PdNi4In (P-6m2)

The starting structure is that of Ni2In (P6_3/mmc), with 1/2 of the In replaced by Pd in one ordered arrangement.

We optimised the atoms and lattice with plane-wave PBEsol in VASP, keeping the symmetry. We then ran MS-B86bl (VASP) on the result. For comparison we relaxed it with the machine-learned potential SevenNet-l3i5.

Computing times, on virtual CPUs of a shared Intel Xeon server
Method | k-points | One run
PBEsol (VASP) | 11×11×8 | not given
MS-B86bl (VASP) | 11×11×8 | not given
SevenNet-l3i5 | n/a | under 1 s on 1 CPU
PBEsol+DMFT (w2dynamics) | 16×16×12 | 15 min on 16 CPUs
One run is the wall time to compute the 6-atom cell from scratch, at fixed geometry with those k-points, plus any analysis of its bands, orbitals and charges, which differs between methods. DMFT's k-points and times are for primitive cells, which can have fewer atoms, and one run covers its bands and all the iterations of its loop.

A machine-learned potential finds that this structure, once disturbed, distorts and gains at least 126 meV per atom. MS-B86bl is a meta-GGA “made simple”, meant for molecules on metals. The density of states is a broadened average over interpolated bands, and can be 20% or more from the value at the Fermi level itself. The spins were started parallel, and another order may lie lower.

Property | Method and value
Formation energy (eV/atom) | PBEsol gives 0.079, SevenNet-l3i5 gives 0.058
Spin moment per atom (μB) | PBEsol gives 0.14, MS-B86bl gives 0.24
Volume per atom (Å³) | PBEsol gives 12.76, SevenNet-l3i5 gives 13.26
Density of states at E_F (states/eV per atom) | PBEsol gives 1.45, MS-B86bl gives 1.09

It has no band gap in PBEsol, and the states at the Fermi level are mainly Ni d. r2SCAN in the program GPAW has no result, as it didn't converge within the allowed steps. Dynamical mean-field theory (PBEsol+DMFT in w2dynamics; U = 8.5 eV and J = 0.93 eV on Ni d; U = 5.1 eV and J = 0.7 eV on Pd d) describes the paramagnet at 600 K. Such results depend on U and J. The paramagnet is a Fermi liquid. It has a mass enhancement of 2.2 and no large unscreened d moment.

At 0 K, SevenNet-l3i5 finds it unstable against strain. In PBEsol it is unstable against its elements.

The crystal is hexagonal (P-6m2). Its primitive cell in extended XYZ format, in Å:
6
Lattice="4.1948 0 0 -2.0974 3.6328 0 0 0 5.024" pbc="T T T"
Ni 0 0 1.212
Ni 0 0 3.812
Ni 2.097 1.211 2.512
Ni 0 2.422 0
Pd 2.097 1.211 0
In 0 2.422 2.512